Orthorhombic Cs4Mg2Pb2AsP3 from first principles

This crystal was modelled from Cs2MgCdP2 (P-4m2) by replacing Cd by Pb, then replacing 25% of the P by As in an ordered pattern.

Method
We optimised the atoms and lattice with plane-wave r2SCAN in VASP, keeping the symmetry. For comparison we relaxed it with PBEsol (Quantum ESPRESSO) and the machine-learned potential PET-MAD-S 1.6.

Computing times, on virtual CPUs of a shared Intel Xeon server
Method | k-points | One run
r2SCAN (VASP) | 5×5×5 | not given
PBEsol (Quantum ESPRESSO) | 5×5×5 | 3.9 min on 8 CPUs
HSE06 (VASP) | 6×6×6 | not given
PET-MAD-S 1.6 | n/a | under 1 s on 1 CPU
One run is the wall time to compute the 12-atom cell from scratch, at fixed geometry with those k-points, plus any analysis of its bands, orbitals and charges, which differs between methods. HSE06 (VASP) takes its exact exchange from every second k-point along each axis.

The formation energy's elemental references include orthorhombic P. The density of states is a broadened average over interpolated bands, and can be 20% or more from the value at the Fermi level itself. The k-mesh alone can make changes of about 3% in the density of states, so its trend here is hardly resolved.

Structure
The crystal is orthorhombic (Fmm2). Its primitive cell in POSCAR format:
Cs4Mg2Pb2AsP3
1.0
-4.8922 5.0882 0
-4.8922 -5.0882 0
4.8922 0 8.0565
Mg As P Pb Cs
2 1 3 2 4
Direct
0.0062 0.9972 0.0034
0.4972 0.5062 0.0034
0.6607 0.1607 0.8214
0.1683 0.6683 0.8365
0.8309 0.8309 0.1618
0.3309 0.3309 0.1618
0.0037 0.5037 0.0064
0.5027 0.0027 0.0064
0.4281 0.9281 0.3561
0.9295 0.4295 0.359
0.0709 0.0709 0.6418
0.5709 0.5709 0.6418

Properties
Method | Formation energy (eV/atom) | Volume per atom (Å³) | Density of states within 0.4 eV of E_F (states/eV per atom)
r2SCAN | −0.448 | 33.42 | 0.19
PBEsol | −0.362 | 32.00 | 0.22
PET-MAD-S 1.6 | −0.484 | 33.01 | n/a

It has no band gap in r2SCAN. It has none in HSE06 either.

Stability
At 0 K, PET-MAD-S 1.6 finds a vibration that is very soft or unstable.